Relaxed structures: Sr2MgZn

Shear strain was applied to Sr2MgZn between [100] and [001]. The strain is the decrease of the right angle between them, in hundredths of a radian. Indices refer to the conventional cell of the ordered crystal (P4/mmm). Only the atoms relaxed in the strained cells.

Sr2MgZn (P4/mmm), relaxed in PBEsol+SOC (our DFT code):
{"group": "P4/mmm", "cell": {"a": 3.877, "c": 8.364}, "sites": [["Mg", "1c", 0.5, 0.5, 0], ["Sr", "2g", 0, 0, 0.2769], ["Zn", "1d", 0.5, 0.5, 0.5]]}

Sr2MgZn (P4/mmm), relaxed in SCAN (VASP):
{"group": "P4/mmm", "cell": {"a": 3.917, "c": 8.452}, "sites": [["Mg", "1c", 0.5, 0.5, 0], ["Sr", "2g", 0, 0, 0.2777], ["Zn", "1d", 0.5, 0.5, 0.5]]}

Sr2MgZn (P4/mmm), relaxed in HISS (our DFT code):
{"group": "P4/mmm", "cell": {"a": 4.046, "c": 8.346}, "sites": [["Mg", "1c", 0.5, 0.5, 0], ["Sr", "2g", 0, 0, 0.2695], ["Zn", "1d", 0.5, 0.5, 0.5]]}

Sr2MgZn (P4/mmm), relaxed in HSE06 (our DFT code):
{"group": "P4/mmm", "cell": {"a": 4.029, "c": 8.361}, "sites": [["Mg", "1c", 0.5, 0.5, 0], ["Sr", "2g", 0, 0, 0.2698], ["Zn", "1d", 0.5, 0.5, 0.5]]}

Sr2MgZn (P4/mmm), +1.12% shear strain between [100] and [001], relaxed in r2SCAN (our DFT code):
{"group": "P2/m", "cell": {"a": 3.937, "b": 3.937, "c": 8.501, "beta": 90.64}, "sites": [["Mg", "1e", 0.5, 0.5, 0], ["Sr", "2m", 0.0001, 0, 0.2775], ["Zn", "1h", 0.5, 0.5, 0.5]]}

Sr2MgZn (P4/mmm), +1.12% shear strain between [100] and [001], relaxed in PBEsol (VASP):
{"group": "P2/m", "cell": {"a": 3.876, "b": 3.876, "c": 8.373, "beta": 90.64}, "sites": [["Mg", "1e", 0.5, 0.5, 0], ["Sr", "2m", 0, 0, 0.7233], ["Zn", "1h", 0.5, 0.5, 0.5]]}

Sr2MgZn (P4/mmm), +1.12% shear strain between [100] and [001], relaxed in PBEsol+SOC (our DFT code):
{"group": "P2/m", "cell": {"a": 3.877, "b": 3.877, "c": 8.364, "beta": 90.64}, "sites": [["Mg", "1e", 0.5, 0.5, 0], ["Sr", "2m", 0.0001, 0, 0.7231], ["Zn", "1h", 0.5, 0.5, 0.5]]}

Sr2MgZn (P4/mmm), +1.12% shear strain between [100] and [001], relaxed in SCAN (VASP):
{"group": "P2/m", "cell": {"a": 3.917, "b": 3.917, "c": 8.452, "beta": 90.64}, "sites": [["Mg", "1e", 0.5, 0.5, 0], ["Sr", "2m", 0.0001, 0, 0.7223], ["Zn", "1h", 0.5, 0.5, 0.5]]}

Sr2MgZn (P4/mmm), +1.12% shear strain between [100] and [001], relaxed in HISS (our DFT code):
{"group": "P2/m", "cell": {"a": 4.048, "b": 4.048, "c": 8.344, "beta": 90.64}, "sites": [["Mg", "1e", 0.5, 0.5, 0], ["Sr", "2m", 0.0009, 0, 0.2694], ["Zn", "1h", 0.5, 0.5, 0.5]]}

Sr2MgZn (P4/mmm), +1.12% shear strain between [100] and [001], relaxed in HSE06 (our DFT code):
{"group": "P2/m", "cell": {"a": 4.03, "b": 4.03, "c": 8.359, "beta": 90.64}, "sites": [["Mg", "1e", 0.5, 0.5, 0], ["Sr", "2m", 0.0008, 0, 0.2697], ["Zn", "1h", 0.5, 0.5, 0.5]]}

Sr2MgZn (P4/mmm), +2.25% shear strain between [100] and [001], relaxed in r2SCAN (our DFT code):
{"group": "P2/m", "cell": {"a": 3.937, "b": 3.937, "c": 8.501, "beta": 91.29}, "sites": [["Mg", "1e", 0.5, 0.5, 0], ["Sr", "2m", 0.0002, 0, 0.2775], ["Zn", "1h", 0.5, 0.5, 0.5]]}

Sr2MgZn (P4/mmm), +2.25% shear strain between [100] and [001], relaxed in PBEsol (VASP):
{"group": "P2/m", "cell": {"a": 3.876, "b": 3.876, "c": 8.374, "beta": 91.29}, "sites": [["Mg", "1e", 0.5, 0.5, 0], ["Sr", "2m", 0.0001, 0, 0.7232], ["Zn", "1h", 0.5, 0.5, 0.5]]}

Sr2MgZn (P4/mmm), +2.25% shear strain between [100] and [001], relaxed in PBEsol+SOC (our DFT code):
{"group": "P2/m", "cell": {"a": 3.877, "b": 3.877, "c": 8.364, "beta": 91.29}, "sites": [["Mg", "1e", 0.5, 0.5, 0], ["Sr", "2m", 0.0002, 0, 0.7231], ["Zn", "1h", 0.5, 0.5, 0.5]]}

Sr2MgZn (P4/mmm), +2.25% shear strain between [100] and [001], relaxed in SCAN (VASP):
{"group": "P2/m", "cell": {"a": 3.917, "b": 3.917, "c": 8.452, "beta": 91.29}, "sites": [["Mg", "1e", 0.5, 0.5, 0], ["Sr", "2m", 0.0001, 0, 0.7223], ["Zn", "1h", 0.5, 0.5, 0.5]]}

Sr2MgZn (P4/mmm), +2.25% shear strain between [100] and [001], relaxed in HISS (our DFT code):
{"group": "P2/m", "cell": {"a": 4.048, "b": 4.048, "c": 8.344, "beta": 91.29}, "sites": [["Mg", "1e", 0.5, 0.5, 0], ["Sr", "2m", 0.0018, 0, 0.2694], ["Zn", "1h", 0.5, 0.5, 0.5]]}

Sr2MgZn (P4/mmm), +2.25% shear strain between [100] and [001], relaxed in HSE06 (our DFT code):
{"group": "P2/m", "cell": {"a": 4.03, "b": 4.03, "c": 8.36, "beta": 91.29}, "sites": [["Mg", "1e", 0.5, 0.5, 0], ["Sr", "2m", 0.0016, 0, 0.2697], ["Zn", "1h", 0.5, 0.5, 0.5]]}

Sr2MgZn (P4/mmm), +3.38% shear strain between [100] and [001], relaxed in r2SCAN (our DFT code):
{"group": "P2/m", "cell": {"a": 3.937, "b": 3.937, "c": 8.502, "beta": 91.94}, "sites": [["Mg", "1e", 0.5, 0.5, 0], ["Sr", "2m", 0.0002, 0, 0.2775], ["Zn", "1h", 0.5, 0.5, 0.5]]}

Sr2MgZn (P4/mmm), +3.38% shear strain between [100] and [001], relaxed in PBEsol (VASP):
{"group": "P2/m", "cell": {"a": 3.877, "b": 3.876, "c": 8.374, "beta": 91.94}, "sites": [["Mg", "1e", 0.5, 0.5, 0], ["Sr", "2m", 0.0001, 0, 0.7232], ["Zn", "1h", 0.5, 0.5, 0.5]]}

Sr2MgZn (P4/mmm), +3.38% shear strain between [100] and [001], relaxed in PBEsol+SOC (our DFT code):
{"group": "P2/m", "cell": {"a": 3.878, "b": 3.877, "c": 8.365, "beta": 91.94}, "sites": [["Mg", "1e", 0.5, 0.5, 0], ["Sr", "2m", 0.0003, 0, 0.7231], ["Zn", "1h", 0.5, 0.5, 0.5]]}

Sr2MgZn (P4/mmm), +3.38% shear strain between [100] and [001], relaxed in SCAN (VASP):
{"group": "P2/m", "cell": {"a": 3.917, "b": 3.917, "c": 8.453, "beta": 91.94}, "sites": [["Mg", "1e", 0.5, 0.5, 0], ["Sr", "2m", 0.0002, 0, 0.7222], ["Zn", "1h", 0.5, 0.5, 0.5]]}

Sr2MgZn (P4/mmm), +3.38% shear strain between [100] and [001], relaxed in HISS (our DFT code):
{"group": "P2/m", "cell": {"a": 4.048, "b": 4.048, "c": 8.345, "beta": 91.94}, "sites": [["Mg", "1e", 0.5, 0.5, 0], ["Sr", "2m", 0.0027, 0, 0.2694], ["Zn", "1h", 0.5, 0.5, 0.5]]}

Sr2MgZn (P4/mmm), +3.38% shear strain between [100] and [001], relaxed in HSE06 (our DFT code):
{"group": "P2/m", "cell": {"a": 4.03, "b": 4.03, "c": 8.36, "beta": 91.94}, "sites": [["Mg", "1e", 0.5, 0.5, 0], ["Sr", "2m", 0.0023, 0, 0.2697], ["Zn", "1h", 0.5, 0.5, 0.5]]}
